Relaxed structures: VSn2TaSe8

In VSn2TaSe8, a fraction x of the Se atoms was replaced by Te. Every composition used one cell of 12 atoms with 8 of these sites, and the atoms and the lattice relaxed.

VSn2TaSe8 (P2/m), spin-polarized, relaxed in rev-vdW-DF2 (VASP):
{"group": "P2/m", "cell": {"a": 6.788, "b": 3.627, "c": 11.663, "beta": 91.09}, "sites": [["Se", "2m", 0.2929, 0, 0.1308], ["Se", "2m", 0.3498, 0, 0.6338], ["Se", "2n", 0.1471, 0.5, 0.875], ["Se", "2n", 0.1933, 0.5, 0.3645], ["Sn", "1c", 0, 0, 0.5], ["Sn", "1e", 0.5, 0.5, 0], ["Ta", "1h", 0.5, 0.5, 0.5], ["V", "1a", 0, 0, 0]]}

VSn2TaTe2Se6 (Pm), spin-polarized, relaxed in rev-vdW-DF2 (VASP):
{"group": "Pm", "cell": {"a": 7.031, "b": 3.592, "c": 12.422, "beta": 94.53}, "sites": [["Se", "1a", 0.3625, 0, 0.6237], ["Se", "1a", 0.643, 0, 0.3778], ["Se", "1a", 0.6905, 0, 0.8688], ["Se", "1b", 0.143, 0.5, 0.8841], ["Se", "1b", 0.181, 0.5, 0.3676], ["Se", "1b", 0.8701, 0.5, 0.1123], ["Sn", "1a", 0.0124, 0, 0.5024], ["Sn", "1b", 0.5201, 0.5, 0.0018], ["Ta", "1b", 0.4854, 0.5, 0.4917], ["Te", "1a", 0.2948, 0, 0.138], ["Te", "1b", 0.8108, 0.5, 0.6477], ["V", "1a", 0.9864, 0, 0.984]]}

VSn2TaTe5Se3 (Pm), relaxed in rev-vdW-DF2 (VASP):
{"group": "Pm", "cell": {"a": 7.237, "b": 3.719, "c": 12.192, "beta": 91.7}, "sites": [["Se", "1a", 0.2914, 0, 0.1166], ["Se", "1a", 0.3419, 0, 0.6266], ["Se", "1a", 0.7224, 0, 0.882], ["Sn", "1a", 0.9915, 0, 0.4984], ["Sn", "1b", 0.5051, 0.5, 0.9977], ["Ta", "1b", 0.4888, 0.5, 0.5124], ["Te", "1a", 0.6425, 0, 0.3645], ["Te", "1b", 0.154, 0.5, 0.8627], ["Te", "1b", 0.1987, 0.5, 0.3546], ["Te", "1b", 0.7962, 0.5, 0.6507], ["Te", "1b", 0.859, 0.5, 0.1338], ["V", "1a", 0.0084, 0, 0]]}

VSn2TaTe7Se (Pm), relaxed in rev-vdW-DF2 (VASP):
{"group": "Pm", "cell": {"a": 7.414, "b": 3.769, "c": 12.254, "beta": 93.52}, "sites": [["Se", "1a", 0.2901, 0, 0.1267], ["Sn", "1a", 0.0004, 0, 0.4951], ["Sn", "1b", 0.4846, 0.5, 0.0071], ["Ta", "1b", 0.5002, 0.5, 0.499], ["Te", "1a", 0.3528, 0, 0.6378], ["Te", "1a", 0.6446, 0, 0.3586], ["Te", "1a", 0.71, 0, 0.8722], ["Te", "1b", 0.1409, 0.5, 0.8704], ["Te", "1b", 0.1972, 0.5, 0.3537], ["Te", "1b", 0.8051, 0.5, 0.6409], ["Te", "1b", 0.8591, 0.5, 0.1303], ["V", "1a", 0.015, 0, 0.0082]]}

VSn2TaTe8 (P2/m), spin-polarized, relaxed in rev-vdW-DF2 (VASP):
{"group": "P2/m", "cell": {"a": 7.478, "b": 3.8, "c": 12.396, "beta": 94.01}, "sites": [["Sn", "1c", 0, 0, 0.5], ["Sn", "1e", 0.5, 0.5, 0], ["Ta", "1h", 0.5, 0.5, 0.5], ["Te", "2m", 0.2966, 0, 0.1355], ["Te", "2m", 0.3555, 0, 0.6369], ["Te", "2n", 0.1416, 0.5, 0.8727], ["Te", "2n", 0.1943, 0.5, 0.3589], ["V", "1a", 0, 0, 0]]}
